Pd5Al2 (C2/c)

The starting structure is a calculated one from the Alexandria database (agm003288596).

Our DFT code relaxed the cell in r2SCAN, with our DFT code's soft PAW datasets, plane waves to 500 eV, Gaussian smearing of 0.1 eV. That geometry also served for the hybrid HSE06 (our DFT code). A copy was also relaxed with PBEsol (our DFT code) and the machine-learned potential PET-MAD-S 1.6.

Computing times, on virtual CPUs of a shared AMD EPYC server
Method | k-points | One run
r2SCAN (our DFT code) | 8×8×5 | 1.8 min on 2 CPUs
r2SCAN (VASP) | 8×8×5 | not given
PBEsol (our DFT code) | 8×8×5 | 97 s on 2 CPUs
r2SCAN+SOC (our DFT code) | 8×8×5 | 96 s on 8 CPUs
HSE06 (our DFT code) | 8×8×5 | 74 s on 16 CPUs
PET-MAD-S 1.6 | n/a | under 1 s on 1 CPU
One run is the wall time to compute the 14-atom cell from scratch, at fixed geometry with those k-points, plus any analysis of its bands, orbitals and charges, which differs between methods.

HSE06 tends to make a metal's bands too wide and its moments too large, so a GGA is often nearer to measurement. The density of states is a broadened average over interpolated bands, and can be 20% or more from the value at the Fermi level itself.

The crystal is monoclinic (C2/c). Its primitive cell in fractional coordinates:
a, b, c = 6.673, 6.673, 7.215 Å; α, β, γ = 96.72°, 96.72°, 39.87°
Al 0.8849 0.2871 0.0989
Al 0.1151 0.7129 0.9011
Al 0.7129 0.1151 0.4011
Al 0.2871 0.8849 0.5989
Pd 0.7599 0.2401 0.75
Pd 0.2401 0.7599 0.25
Pd 0.8144 0.4257 0.4474
Pd 0.1856 0.5743 0.5526
Pd 0.5743 0.1856 0.0526
Pd 0.4257 0.8144 0.9474
Pd 0.0391 0.3955 0.8189
Pd 0.9609 0.6045 0.1811
Pd 0.6045 0.9609 0.6811
Pd 0.3955 0.0391 0.3189

At 0 K, PBEsol finds no imaginary vibration at the zone centre.

Property | r2SCAN | HSE06 | PBEsol | PET-MAD-S 1.6
Formation energy (eV/atom) | −0.685 | n/a | −0.680 | −0.673
Volume per atom (Å³) | 14.59 | n/a | 14.32 | 14.66
Bulk modulus (GPa) | n/a | n/a | 174 | 140
Density of states within 0.4 eV of E_F (states/eV per atom) | 0.37 | 0.29 | 0.41 | n/a
Shear modulus (GPa) | n/a | n/a | 40 | 29
Debye temperature from elasticity (K) | n/a | n/a | 283 | 239
Highest phonon at Γ (cm⁻¹) | n/a | n/a | 314 | 305

It has no band gap in r2SCAN. It has none in HSE06 either.